Relaxed structures: ZrTi3Se8

Biaxial strain was applied to ZrTi3Se8 in the (100) plane. Positive strain is tensile. The atoms and the rest of the lattice relaxed, so that the only stress is the imposed one.

ZrTi3Se8 (P-4m2), unstable to distortion according to a learned potential, relaxed in PBEsol (VASP):
{"group": "P-4m2", "cell": {"a": 5.11, "c": 10.302}, "sites": [["Se", "2e", 0, 0, 0.2572], ["Se", "2f", 0.5, 0.5, 0.2585], ["Se", "2g", 0, 0.5, 0.0093], ["Se", "2g", 0, 0.5, 0.499], ["Ti", "1d", 0, 0, 0.5], ["Ti", "2g", 0, 0.5, 0.2563], ["Zr", "1b", 0.5, 0.5, 0]]}

ZrTi3Se8 (P-4m2), -2% biaxial strain in the (100) plane, relaxed in PBEsol (VASP):
{"group": "Pmm2", "cell": {"a": 5.008, "b": 5.133, "c": 10.096}, "sites": [["Se", "1a", 0, 0, 0.2524], ["Se", "1a", 0, 0, 0.7473], ["Se", "1b", 0, 0.5, 0.0048], ["Se", "1b", 0, 0.5, 0.504], ["Se", "1c", 0.5, 0, 0.4973], ["Se", "1c", 0.5, 0, 0.9966], ["Se", "1d", 0.5, 0.5, 0.2623], ["Se", "1d", 0.5, 0.5, 0.7361], ["Ti", "1a", 0, 0, 0.4993], ["Ti", "1b", 0, 0.5, 0.2567], ["Ti", "1c", 0.5, 0, 0.7449], ["Zr", "1d", 0.5, 0.5, 0.9982]]}

ZrTi3Se8 (P-4m2), -1% biaxial strain in the (100) plane, relaxed in PBEsol (VASP):
{"group": "Pmm2", "cell": {"a": 5.059, "b": 5.121, "c": 10.199}, "sites": [["Se", "1a", 0, 0, 0.2548], ["Se", "1a", 0, 0, 0.745], ["Se", "1b", 0, 0.5, 0.0072], ["Se", "1b", 0, 0.5, 0.5016], ["Se", "1c", 0.5, 0, 0.4992], ["Se", "1c", 0.5, 0, 0.9937], ["Se", "1d", 0.5, 0.5, 0.2603], ["Se", "1d", 0.5, 0.5, 0.7387], ["Ti", "1a", 0, 0, 0.4995], ["Ti", "1b", 0, 0.5, 0.2567], ["Ti", "1c", 0.5, 0, 0.7444], ["Zr", "1d", 0.5, 0.5, 0.9989]]}

ZrTi3Se8 (P-4m2), +1% biaxial strain in the (100) plane, relaxed in PBEsol (VASP):
{"group": "Pmm2", "cell": {"a": 5.1, "b": 5.161, "c": 10.405}, "sites": [["Se", "1a", 0, 0, 0.2595], ["Se", "1a", 0, 0, 0.7402], ["Se", "1b", 0, 0.5, 0.0128], ["Se", "1b", 0, 0.5, 0.4975], ["Se", "1c", 0.5, 0, 0.5036], ["Se", "1c", 0.5, 0, 0.9886], ["Se", "1d", 0.5, 0.5, 0.2556], ["Se", "1d", 0.5, 0.5, 0.7429], ["Ti", "1a", 0, 0, 0.4993], ["Ti", "1b", 0, 0.5, 0.2576], ["Ti", "1c", 0.5, 0, 0.7442], ["Zr", "1d", 0.5, 0.5, 0.9982]]}

ZrTi3Se8 (P-4m2), +2% biaxial strain in the (100) plane, relaxed in PBEsol (VASP):
{"group": "Pmm2", "cell": {"a": 5.086, "b": 5.213, "c": 10.508}, "sites": [["Se", "1a", 0, 0, 0.2616], ["Se", "1a", 0, 0, 0.7374], ["Se", "1b", 0, 0.5, 0.0175], ["Se", "1b", 0, 0.5, 0.4969], ["Se", "1c", 0.5, 0, 0.5066], ["Se", "1c", 0.5, 0, 0.9866], ["Se", "1d", 0.5, 0.5, 0.2518], ["Se", "1d", 0.5, 0.5, 0.7434], ["Ti", "1a", 0, 0, 0.498], ["Ti", "1b", 0, 0.5, 0.2604], ["Ti", "1c", 0.5, 0, 0.7452], ["Zr", "1d", 0.5, 0.5, 0.9946]]}

ZrTi3Se8 (P-4m2), +2% biaxial strain in the (100) plane, other dimensions held, relaxed in PBEsol (VASP):
{"group": "Pmm2", "cell": {"a": 5.11, "b": 5.213, "c": 10.508}, "sites": [["Se", "1a", 0, 0, 0.2618], ["Se", "1a", 0, 0, 0.7374], ["Se", "1b", 0, 0.5, 0.0166], ["Se", "1b", 0, 0.5, 0.4961], ["Se", "1c", 0.5, 0, 0.5065], ["Se", "1c", 0.5, 0, 0.9863], ["Se", "1d", 0.5, 0.5, 0.2523], ["Se", "1d", 0.5, 0.5, 0.7444], ["Ti", "1a", 0, 0, 0.4984], ["Ti", "1b", 0, 0.5, 0.2593], ["Ti", "1c", 0.5, 0, 0.7447], ["Zr", "1d", 0.5, 0.5, 0.9962]]}
